Relaxed structures: TiS2

In TiS2, one Ti atom in 16 was replaced by Ni, Zn or Se. All runs used one cell of 48 atoms, in which the atoms and the lattice relaxed.

Ni substituting for Ti in TiS2 (Fd-3m), 1 in 16, relaxed in PBEsol:
{"group": "R-3m", "cell": {"a": 13.564, "c": 16.639}, "sites": [["Ni", "3b", 0, 0, 0.5], ["S", "6c", 0, 0, 0.2483], ["S", "18h", 0.0001, 0.5001, 0.25], ["S", "18h", 0.079, 0.1581, 0.4205], ["S", "18h", 0.0831, 0.1662, 0.9162], ["S", "36i", 0.0015, 0.251, 0.25], ["Ti", "9d", 0, 0.5, 0.5], ["Ti", "18f", 0, 0.2496, 0], ["Ti", "18h", 0.0833, 0.1666, 0.6678]]}

Ni substituting for Ti in TiS2 (Fd-3m), 1 in 16, relaxed in r2SCAN:
{"group": "R-3m", "cell": {"a": 13.824, "c": 16.987}, "sites": [["Ni", "3b", 0, 0, 0.5], ["S", "6c", 0, 0, 0.2511], ["S", "18h", 0, 0.5, 0.2527], ["S", "18h", 0.0773, 0.1547, 0.4196], ["S", "18h", 0.085, 0.17, 0.9173], ["S", "36i", 0.0021, 0.2511, 0.749], ["Ti", "9d", 0, 0.5, 0.5], ["Ti", "18f", 0, 0.2499, 0], ["Ti", "18h", 0.0832, 0.1663, 0.6674]]}

Ni substituting for Ti in TiS2 (Fd-3m), 1 in 16, relaxed in HSE06:
{"group": "R-3m", "cell": {"a": 13.832, "c": 16.902}, "sites": [["Ni", "3b", 0, 0, 0.5], ["S", "6c", 0, 0, 0.2519], ["S", "18h", 0.0003, 0.5001, 0.7471], ["S", "18h", 0.077, 0.1541, 0.4199], ["S", "18h", 0.0855, 0.1709, 0.9174], ["S", "36i", 0.0029, 0.2513, 0.7489], ["Ti", "9d", 0, 0.5, 0.5], ["Ti", "18f", 0, 0.2504, 0], ["Ti", "18h", 0.0831, 0.1662, 0.6668]]}

Zn substituting for Ti in TiS2 (Fd-3m), 1 in 16, relaxed in PBEsol:
{"group": "R-3m", "cell": {"a": 13.59, "c": 16.798}, "sites": [["S", "6c", 0, 0, 0.2478], ["S", "18h", 0.0012, 0.5006, 0.2509], ["S", "18h", 0.0834, 0.1669, 0.9172], ["S", "18h", 0.0844, 0.1688, 0.4114], ["S", "36i", 0.0002, 0.2516, 0.7508], ["Ti", "9d", 0, 0.5, 0.5], ["Ti", "18f", 0, 0.2509, 0], ["Ti", "18h", 0.0822, 0.1644, 0.6667], ["Zn", "3b", 0, 0, 0.5]]}

Zn substituting for Ti in TiS2 (Fd-3m), 1 in 16, relaxed in r2SCAN:
{"group": "R-3m", "cell": {"a": 13.851, "c": 17.114}, "sites": [["S", "6c", 0, 0, 0.2503], ["S", "18h", 0.0012, 0.5006, 0.2534], ["S", "18h", 0.0828, 0.1655, 0.4106], ["S", "18h", 0.0852, 0.1704, 0.9181], ["S", "36i", 0.0036, 0.2531, 0.75], ["Ti", "9d", 0, 0.5, 0.5], ["Ti", "18f", 0, 0.2513, 0], ["Ti", "18h", 0.0819, 0.1637, 0.6661], ["Zn", "3b", 0, 0, 0.5]]}

Zn substituting for Ti in TiS2 (Fd-3m), 1 in 16, relaxed in HSE06:
{"group": "R-3m", "cell": {"a": 13.803, "c": 17.085}, "sites": [["S", "6c", 0, 0, 0.2504], ["S", "18h", 0.0014, 0.5007, 0.2537], ["S", "18h", 0.0832, 0.1664, 0.4094], ["S", "18h", 0.0854, 0.1708, 0.9183], ["S", "36i", 0.0038, 0.2532, 0.7501], ["Ti", "9d", 0, 0.5, 0.5], ["Ti", "18f", 0, 0.2515, 0], ["Ti", "18h", 0.0817, 0.1634, 0.6663], ["Zn", "3b", 0, 0, 0.5]]}

Se substituting for Ti in TiS2 (Fd-3m), 1 in 16, relaxed in PBEsol:
48
Lattice="0.0487 0.0485 9.656 9.6555 0.0483 0.0487 0.0483 9.6555 0.0485" pbc="T T T"
S 3.622 1.227 1.221
S 1.223 3.626 1.221
S 6.054 3.647 1.226
S 3.643 6.058 1.225
Ti 6.071 1.264 1.257
S 8.45 1.257 1.251
Ti 8.49 3.678 1.263
Ti 1.26 6.075 1.256
S 8.48 6.081 1.301
S 1.253 8.454 1.251
Ti 3.675 8.494 1.261
S 6.077 8.484 1.301
S 1.224 1.228 3.62
S 6.054 1.232 3.641
S 3.628 3.633 3.627
Ti 6.03 3.627 3.62
Ti 3.623 6.034 3.62
S 6.038 6.043 3.642
S 1.227 6.059 3.641
Ti 8.489 1.269 3.672
S 8.449 3.671 3.665
Ti 1.266 8.492 3.671
S 3.666 8.454 3.665
S 8.525 8.53 3.745
Ti 3.624 3.629 6.025
S 6.038 3.65 6.037
S 3.646 6.042 6.036
S 3.644 1.232 6.052
Ti 1.26 1.264 6.068
S 8.48 1.307 6.076
S 1.227 3.648 6.053
Se 6.102 6.106 6.098
S 8.524 6.153 6.148
S 1.303 8.484 6.076
S 6.149 8.529 6.148
Ti 8.58 8.584 6.159
S 1.254 1.258 8.447
S 3.666 3.671 8.448
Ti 3.674 1.271 8.485
S 6.078 1.308 8.478
Ti 1.266 3.678 8.485
S 8.526 3.749 8.525
S 1.303 6.083 8.478
S 6.15 6.154 8.521
S 3.745 8.53 8.525
Ti 8.579 6.165 8.577
Ti 6.163 8.583 8.576
S 8.566 8.571 8.565
